Relaxed structures: Y3ScO

One point defect at a time was put into Y3ScO: Sc vacancy; Y vacancy; Sc interstitial. The perfect cell has 35 atoms. Its lattice was held, and the atoms relaxed.

Y3ScO (Pm-3m), relaxed in PBEsol:
{"group": "Pm-3m", "cell": {"a": 4.799}, "sites": [["O", "1b", 0.5, 0.5, 0.5], ["Sc", "1a", 0, 0, 0], ["Y", "3c", 0, 0.5, 0.5]]}

A neutral Sc vacancy in Y3ScO (Pm-3m), 35-atom cell, relaxed in r2SCAN:
{"group": "R-3", "cell": {"a": 18.239, "c": 8.443}, "sites": [["O", "3b", 0, 0, 0.5], ["O", "18f", 0.0467, 0.2335, 0.163], ["Sc", "18f", 0.0472, 0.2386, 0.6645], ["Y", "9e", 0, 0.5, 0], ["Y", "18f", 0.0229, 0.1191, 0.3364], ["Y", "18f", 0.0234, 0.6182, 0.3357], ["Y", "18f", 0.0715, 0.8567, 0.001]]}

A neutral Sc vacancy in Y3ScO (Pm-3m), 35-atom cell, relaxed in PBEsol:
{"group": "R-3", "cell": {"a": 17.957, "c": 8.312}, "sites": [["O", "3b", 0, 0, 0.5], ["O", "18f", 0.0469, 0.2347, 0.1641], ["Sc", "18f", 0.0473, 0.2386, 0.6648], ["Y", "9e", 0, 0.5, 0], ["Y", "18f", 0.0231, 0.1192, 0.3358], ["Y", "18f", 0.0235, 0.6184, 0.335], ["Y", "18f", 0.0716, 0.8566, 0.0009]]}

A neutral Y vacancy in Y3ScO (Pm-3m), 35-atom cell, relaxed in r2SCAN:
34
Lattice="4.8747 -4.8747 -4.8747 -4.8747 0 -9.7493 9.7493 4.8747 0" pbc="T T T"
O 2.684 -2.438 -12.184
Y 4.952 -2.429 -12.192
Y 2.417 -0.044 -12.194
Y 7.332 0.044 -12.179
Y 2.447 -2.442 -9.748
Sc 0.015 -0.014 -9.744
Sc 4.888 -0.01 -9.729
Sc 9.744 0.013 -9.73
Y 2.437 2.437 -9.749
Y 7.292 2.461 -9.733
Y 4.883 -2.471 -7.314
O 7.322 -2.463 -7.302
Y -0.009 -2.404 -7.31
O 2.437 -2.437 -7.312
Y -2.446 0.021 -7.324
Y 2.46 -0.022 -7.309
Y 7.312 0 -7.312
Y 12.164 0.022 -7.315
O 2.468 2.46 -7.313
Y 4.876 2.451 -7.317
O 7.302 2.463 -7.322
Sc 4.86 -4.861 -4.88
Y 7.332 -2.461 -4.891
Y 2.428 -2.433 -4.876
Sc 0 0 -4.875
Sc 4.88 -0.013 -4.894
Sc 9.736 0.01 -4.895
Y 2.469 2.437 -4.864
Y 7.281 2.438 -4.885
Y 2.446 -0.021 -2.425
Y 4.873 2.424 -2.432
O 7.282 2.415 -2.436
Y 9.672 2.429 -2.432
O 11.94 2.438 -2.44

A neutral Y vacancy in Y3ScO (Pm-3m), 35-atom cell, relaxed in PBEsol:
34
Lattice="4.7992 -4.7992 -4.7992 -4.7991 0 -9.5983 9.5983 4.7991 0" pbc="T T T"
O 2.592 -2.393 -11.985
Y 4.861 -2.372 -11.991
Y 2.341 -0.038 -12
Y 7.257 0.038 -11.995
Y 2.355 -2.402 -9.613
Sc -0.001 0.027 -9.559
Sc 4.812 -0.008 -9.591
Sc 9.597 -0.018 -9.556
Y 2.4 2.4 -9.598
Y 7.227 2.416 -9.608
Y -0.004 -2.375 -7.161
O 2.4 -2.4 -7.199
Y 4.803 -2.424 -7.237
O 7.197 -2.421 -7.183
Y -2.421 0.023 -7.208
Y 2.412 -0.013 -7.197
Y 7.199 0 -7.199
Y 11.986 0.013 -7.2
O 2.433 2.426 -7.2
Y 4.812 2.397 -7.23
O 7.2 2.421 -7.214
Y 2.444 -2.397 -4.784
Y 7.171 -2.416 -4.789
Sc 0 0 -4.799
Sc 4.8 0.018 -4.841
Sc 9.585 0.008 -4.806
Y 2.448 2.399 -4.795
Y 7.15 2.4 -4.803
Y 2.421 -0.023 -2.391
Y 4.786 2.402 -2.368
O 7.165 2.373 -2.399
Y 9.537 2.372 -2.407
O 11.805 2.393 -2.413
Sc 9.599 4.772 -0.04

A neutral Sc interstitial in Y3ScO (Pm-3m), 35-atom cell, relaxed in r2SCAN:
36
Lattice="4.8747 -4.8747 -4.8747 -4.8747 0 -9.7493 9.7493 4.8747 0" pbc="T T T"
Y 0.094 -2.353 -12.249
O 2.485 -2.426 -12.172
Y 4.915 -2.486 -12.142
Y 2.589 0.031 -12.091
Y 7.306 0.051 -12.073
O 7.195 2.46 -11.976
Sc 5.439 2.416 -10.206
Y 2.394 -2.511 -9.729
Sc 4.867 -0.199 -9.692
Sc 9.838 -0.051 -9.743
Sc 0.122 0.061 -9.703
Y 2.421 2.495 -9.728
Y 7.999 2.459 -9.615
Y 7.347 0.004 -7.456
Y -2.435 -0.013 -7.411
Y 2.527 0.014 -7.393
O 2.47 -2.454 -7.293
O 7.364 -2.456 -7.289
Y 4.903 -2.433 -7.334
Y 12.294 -0.042 -7.275
Y 4.902 2.444 -7.254
O 2.472 2.464 -7.27
O 7.492 2.427 -7.229
Y 9.874 2.426 -7.065
Y 2.577 -2.369 -4.863
Y 7.379 -2.322 -4.863
Sc 9.806 -0.051 -4.887
Sc 0.029 0.045 -4.901
Sc 4.895 -0.029 -4.88
Y 2.499 2.313 -4.854
Y 7.21 2.384 -4.924
Sc 4.844 -4.673 -4.794
Y 9.687 2.453 -2.978
O 7.268 2.423 -2.539
Y 4.906 2.399 -2.415
Y 2.389 -0.027 -2.259

A neutral Sc interstitial in Y3ScO (Pm-3m), 35-atom cell, relaxed in PBEsol:
36
Lattice="4.7992 -4.7992 -4.7992 -4.7991 0 -9.5983 9.5983 4.7991 0" pbc="T T T"
O 2.441 -2.389 -11.98
Y 4.841 -2.443 -11.966
Y 0.083 -2.332 -12.04
Y 2.535 0.02 -11.923
Y 7.186 0.04 -11.891
O 7.091 2.416 -11.803
Sc 5.355 2.365 -10.064
Y 2.36 -2.456 -9.572
Sc 9.687 -0.05 -9.588
Sc 0.116 0.065 -9.552
Y 2.392 2.446 -9.588
Sc 4.793 -0.223 -9.547
Y 7.857 2.418 -9.46
Y -2.384 -0.004 -7.282
Y 2.49 0.01 -7.252
Y 7.236 0 -7.314
O 2.44 -2.409 -7.169
Y 4.837 -2.396 -7.21
O 7.251 -2.415 -7.182
Y 12.095 -0.026 -7.166
O 2.447 2.417 -7.175
Y 4.836 2.409 -7.151
O 7.349 2.392 -7.132
Y 9.715 2.396 -6.952
Y 2.54 -2.34 -4.779
Y 7.259 -2.304 -4.787
Sc 9.648 -0.058 -4.812
Sc 4.825 -0.031 -4.8
Sc 0.031 0.064 -4.827
Y 2.462 2.295 -4.781
Y 7.091 2.358 -4.844
Sc 4.778 -4.594 -4.724
Y 9.532 2.421 -2.94
O 7.172 2.392 -2.48
Y 4.829 2.364 -2.379
Y 2.355 -0.021 -2.237
